Crystal record: Hf4SeS3Te4 (P3m1)

Hf4SeS3Te4 was derived from HfSeTe (P3m1; itself made from HfSe2 by substitution) by replacing 75% of the Se by S in an ordered pattern.

The geometry is from PBE+D3(BJ) (VASP, 450 eV cutoff) under symmetry constraints. Single-point runs followed with r2SCAN+rVV10 (VASP).

Computing times, on virtual CPUs of a shared server
Method | k-points | One run
PBE+D3(BJ) (VASP) | 5×5×5 | 2.8 min on 1 CPU
r2SCAN+rVV10 (VASP) | 5×5×5 | 7 min on 2 CPUs
One run is the wall time to compute the 12-atom cell from scratch, at fixed geometry with those k-points, plus any analysis of its bands, orbitals and charges, which differs between methods.

The density of states is a broadened average over interpolated bands, and can be 20% or more from the value at the Fermi level itself. The formation energy's elemental references include the S8 molecule.

Property | PBE+D3(BJ) | r2SCAN+rVV10
Formation energy (eV/atom) | −1.199 | n/a
Volume per atom (Å³) | 25.52 | n/a
Density of states within 0.4 eV of E_F (states/eV per atom) | 0.21 | 0.16

It has no band gap in PBE+D3(BJ), and the states at the Fermi level are mainly Hf d and Te p.

The crystal is trigonal (P3m1). Its primitive cell in fractional coordinates:
a, b, c = 6.289, 7.499, 7.499 Å; α, β, γ = 60°, 90°, 90°
S 0.239 0.0004 0.9993
S 0.239 0.0004 0.5004
S 0.239 0.4993 0.5004
Se 0.2662 0.5 0
Te 0.7216 0.1667 0.6667
Te 0.7274 0.1656 0.1672
Te 0.7274 0.6672 0.6656
Te 0.7274 0.6672 0.1672
Hf 0.0269 0.8371 0.8315
Hf 0.0323 0.8333 0.3333
Hf 0.0269 0.3315 0.8315
Hf 0.0269 0.3315 0.3371